Crystal record: Co2Ag2AlAs (P3m1)

The starting structure is that of Ni2Ge (P6_3/mmc), with Ni replaced by equal parts of Co and Ag and Ge replaced by equal parts of Al and As in one ordered arrangement.

How was it computed?
GPAW relaxed the cell in PBE, with GPAW's PBE PAW data sets, plane waves to 650 eV, Gaussian smearing of 0.1 eV. That geometry also served for rSCAN (VASP). A copy was also relaxed with the machine-learned potential PET-OMat-S and optB86b-vdW (VASP).

Computing times, on virtual CPUs of a shared server
Method | k-points | One run
PBE (GPAW) | 10×10×6 | 2.5 min on 8 CPUs
optB86b-vdW (VASP) | 10×10×6 | not given
rSCAN (VASP) | 10×10×6 | not given
PET-OMat-S | n/a | under 1 s on 1 CPU
One run is the wall time to compute the 6-atom cell from scratch, at fixed geometry with those k-points, plus any analysis of its bands, orbitals and charges, which differs between methods.

The density of states is a broadened average over interpolated bands, and can be 20% or more from the value at the Fermi level itself. The spins were started parallel, and another order may lie lower.

Where are the atoms?
The crystal is trigonal (P3m1). Its primitive cell in POSCAR format:
Co2Ag2AlAs
1.0
0 3.5048 2.0235
0 -3.5048 2.0235
6.5179 0 0
Al Co As Ag
1 2 1 2
Direct
0 0 0.7195
0.6667 0.3333 0.7463
0.3333 0.6667 0.4957
0.6667 0.3333 0.4054
0 0 0.1833
0.3333 0.6667 0.9496

What does the calculation predict?
Property | PBE | PET-OMat-S | rSCAN | optB86b-vdW
Formation energy (eV/atom) | 0.071 | 0.051 | n/a | 0.059
Spin moment per atom (μB) | 0.06 | n/a | 0.37 | 0.00
Volume per atom (Å³) | 15.41 | 15.29 | n/a | 14.94
Bulk modulus (GPa) | n/a | 91 | n/a | n/a
Density of states at E_F (states/eV per atom) | 0.74 | n/a | 0.55 | 0.74

It has no band gap in PBE, and the states at the Fermi level are mainly Co d. With 14×14×7 k-points in place of 10×10×6, PBE gives a spin moment per atom of 0.00 μB.

What is known of its stability?
At 0 K, PET-OMat-S finds no imaginary vibration in a supercell of 48 atoms. In PBE it is unstable against its elements.